Relaxed structures: Pb3P2As4Cl4

In Pb3P2As4Cl4, every Pb atom was replaced by Ca or Sr. Each began in the structure of Pb3P2As4Cl4, and the atoms and the lattice relaxed within its symmetry.

Ca3P2As4Cl4 (P3m1), held on the lattice of Pb3P2As4Cl4, relaxed in rev-vdW-DF2 (VASP):
{"group": "P3m1", "cell": {"a": 6.406, "c": 9.773}, "sites": [["As", "1a", 0, 0, 0.945], ["As", "3d", 0.1704, 0.3408, 0.3261], ["Ca", "1a", 0, 0, 0.5877], ["Ca", "1b", "1/3", "2/3", 0.0745], ["Ca", "1c", "2/3", "1/3", 0.391], ["Cl", "1c", "2/3", "1/3", 0.1106], ["Cl", "3d", 0.5034, 0.0068, 0.642], ["P", "1a", 0, 0, 0.1748], ["P", "1c", "2/3", "1/3", 0.8119]]}
